Monoclinic Sr5N2Se2 from first principles

The starting structure is a calculated one from the Alexandria database (agm003316966).

Structure relaxed by HSE06 in our DFT code. Relaxed separately: r2SCAN (our DFT code), the machine-learned potential MACE-MPA-0 and r2SCAN+D4 (our DFT code).

Computing times, on virtual CPUs of a shared AMD EPYC server
Method | k-points | One run
HSE06 (our DFT code) | 6×6×4 | 67 s on 4 CPUs
HSE06 (VASP) | 3×3×2 | not given
r2SCAN (our DFT code) | 6×6×4 | 79 s on 1 CPU
r2SCAN+D4 (our DFT code) | 6×6×4 | 52 s on 1 CPU
r2SCAN-L (VASP) | 6×6×4 | not given
HSEsol (our DFT code) | 3×3×2 | 51 s on 1 CPU
MACE-MPA-0 | n/a | under 1 s on 1 CPU
One run is the wall time to compute the 9-atom cell from scratch, at fixed geometry with those k-points, plus any analysis of its bands, orbitals and charges, which differs between methods. Semilocal runs correct the energies, forces and stresses of HSE06 (VASP) and HSEsol (our DFT code) for a coarse k-mesh, and a single run's time leaves them out.

data_Sr5N2Se2
_symmetry_space_group_name_H-M 'C2/m'
_symmetry_Int_Tables_number 12
_cell_length_a 14.169
_cell_length_b 5.035
_cell_length_c 8.097
_cell_angle_alpha 90
_cell_angle_beta 124.75
_cell_angle_gamma 90
loop_
_atom_site_label
_atom_site_fract_x
_atom_site_fract_y
_atom_site_fract_z
N1 0.1133 0 0.4183
Se1 0.3776 0 0.0365
Sr1 0 0 0
Sr2 0.1179 0 0.7293
Sr3 0.3499 0 0.6124

At 0 K, PBEsol in our DFT code finds no imaginary vibration at the zone centre.

Band gap (eV): HSE06 gives 1.53, r2SCAN gives 1.04, r2SCAN+D4 gives 1.05
Formation energy (eV/atom): HSE06 gives −1.203, r2SCAN gives −1.369, MACE-MPA-0 gives −1.146, r2SCAN+D4 gives −1.385
Volume per atom (Å³): HSE06 gives 26.37, r2SCAN gives 26.46, MACE-MPA-0 gives 27.22, r2SCAN+D4 gives 26.21
Bulk modulus (GPa): MACE-MPA-0 gives 44
Harmonic-mean electron mass (m_e): r2SCAN gives 0.281, r2SCAN+D4 gives 0.283
Harmonic-mean hole mass (m_e): r2SCAN gives 1.68, r2SCAN+D4 gives 1.61
Shear modulus (GPa): MACE-MPA-0 gives 22

In HSE06 the gap is indirect; the valence edge is mainly N p; the conduction edge is mainly Sr s, Se s and Sr d. LDA in the program VASP disagrees on the band gap, giving 0.61 eV.